Orthorhombic CsCrW2O8 from first principles

The starting structure is that of CsTmMo2O8 (Pccm), with Tm replaced by Cr, and Mo replaced by W.

Method
VASP relaxed the atoms and the lattice in PBE+U, with PBE PAW potentials (O, Cr_pv, Cs_sv, W_sv), a 520 eV cutoff, Gaussian smearing of 0.05 eV, U = 3.7 eV on Cr d, U = 6.2 eV on W d and 5×3×3 k-points along the computed cell's own vectors. r2SCAN was run once at that geometry, with no U, from the same starting spins. Its potential for Cr has the 3p shell in the core. The spins are collinear and spin–orbit coupling is left out, so no moment has an orbital part. An atom's moment is the part within a sphere round it, so the atoms' moments needn't add up to the cell's. In a test, such moments on V to Ni lay typically 0.2 to 0.4 μB from measured ordered moments. In a test, a search of spin orders like the one below ended with antiparallel spins for three in four known antiferromagnets, and with parallel ones for seven in eight ferromagnets.

Computing times, on virtual CPUs of a shared server
Method | k-points | Work | Runs | Total CPU time
PBE+U (VASP) | 5×3×3 | 1 cell of 24 atoms, relaxed | 5 | 1.7 h
r2SCAN (VASP) | 5×3×3 | 1 cell of 24 atoms, fixed geometry | 1 | 51 min
A total includes any relaxation, mostly from another method's geometry, and further runs for band edges, spin states, other properties or references, whose cells and meshes can differ.

A machine-learned potential finds that the relaxed structure, once disturbed, distorts and gains about 97 meV per atom or more. The PBE+U formation energy is against the pure elements, each relaxed by the same method but with no U on Cr or W. It includes the fitted corrections of Wang et al. (2021) that the Materials Project uses: −0.687 eV for each O, −1.999 eV for each Cr and −4.438 eV for each W. In a test on known compounds, such values lay typically 0.05 eV per atom from measured enthalpies, and over 0.18 in one case of ten. It doesn't show whether the crystal is stable against other compounds.

Structure
The crystal is orthorhombic (Pccm). Its 24-atom cell in extended XYZ format, in Å:
24
Lattice="4.9817 0 0 0 9.5642 0 0 0 7.9696" pbc="T T T"
O 1.24 0.492 0
O 3.742 9.072 0
O 3.742 0.492 3.985
O 1.24 9.072 3.985
O 1.205 1.596 5.513
O 3.777 7.968 2.457
O 3.777 7.968 5.513
O 3.777 1.596 6.441
O 1.205 1.596 2.457
O 1.205 7.968 1.528
O 1.205 7.968 6.441
O 3.777 1.596 1.528
O 2.115 3.319 0
O 2.867 6.245 0
O 2.867 3.319 3.985
O 2.115 6.245 3.985
Cr 0 0 5.977
Cr 0 0 1.992
Cs 0 4.782 5.977
Cs 0 4.782 1.992
W 2.73 1.653 0
W 2.252 7.911 0
W 2.252 1.653 3.985
W 2.73 7.911 3.985

Spin moments in μB, in the same order of atoms:
PBE+U: −0.01 −0.01 −0.01 −0.01 −0.01 −0.01 −0.01 −0.01 −0.01 −0.01 −0.01 −0.01 0.00 0.00 0.00 0.00 2.93 2.93 0.00 0.00 0.03 0.03 0.03 0.03
r2SCAN: 0.00 0.00 0.00 0.00 0.00 0.00 0.00 0.00 0.00 0.00 0.00 0.00 0.00 0.00 0.00 0.00 2.86 2.86 0.00 0.00 0.03 0.03 0.03 0.03

Results
Net spin moment of the 24-atom cell: PBE+U gives 6.00 μB, r2SCAN gives 6.00 μB
Formation energy: PBE+U gives −2.081 eV/atom
Volume: PBE+U gives 15.82 Å³ per atom

In PBE+U the state given has parallel spins, and a gap at the computed k-points. Its spins started with sizes of 4 μB on Cr and 0.6 μB on W. The crystal was first relaxed from a start with parallel spins, and one other pattern of signs was then tried at that geometry. The first state is the one given. The other had antiparallel spins that cancel, and lay within 1 meV per atom of Cr of it, above or below. So small a difference leaves the true order open. The relaxation kept the symmetry of the atoms and their starting spins. Any distortions of under 0.02 Å were then averaged out.